Relaxed structures: V8Co

One point defect at a time was put into V8Co: V vacancy (next to 1 Co and 13 V); Co-on-V antisite (next to 1 Co and 13 V). The perfect cell has 27 atoms. Its lattice was held, and the atoms relaxed.

A neutral Co-on-V antisite (next to 1 Co and 13 V) in V8Co (I4/mmm), 27-atom cell, relaxed in r2SCAN:
{"group": "Imm2", "cell": {"a": 8.786, "b": 8.935, "c": 8.786}, "sites": [["Co", "2a", 0, 0, 0.0034], ["Co", "2a", 0, 0, 0.3292], ["Co", "4d", 0, 0.332, 0.0009], ["V", "2a", 0, 0, 0.6667], ["V", "4c", 0.1646, 0.5, 0.1643], ["V", "4c", 0.1648, 0.5, 0.836], ["V", "4c", 0.1701, 0.5, 0.5005], ["V", "4d", 0, 0.3299, 0.33], ["V", "4d", 0, 0.3334, 0.6699], ["V", "8e", 0.1643, 0.1654, 0.1659], ["V", "8e", 0.1654, 0.1668, 0.8349], ["V", "8e", 0.1679, 0.1653, 0.4986]]}

A neutral Co-on-V antisite (next to 1 Co and 13 V) in V8Co (I4/mmm), 27-atom cell, relaxed in PBEsol:
{"group": "Imm2", "cell": {"a": 8.722, "b": 8.875, "c": 8.722}, "sites": [["Co", "2a", 0, 0, 0.0029], ["Co", "2a", 0, 0, 0.3307], ["Co", "4d", 0, 0.3332, 0.0005], ["V", "2a", 0, 0, 0.6667], ["V", "4c", 0.1651, 0.5, 0.1648], ["V", "4c", 0.1657, 0.5, 0.8353], ["V", "4c", 0.1703, 0.5, 0.5003], ["V", "4d", 0, 0.33, 0.3298], ["V", "4d", 0, 0.3335, 0.6701], ["V", "8e", 0.1642, 0.1655, 0.1659], ["V", "8e", 0.1656, 0.167, 0.8347], ["V", "8e", 0.1683, 0.1655, 0.499]]}
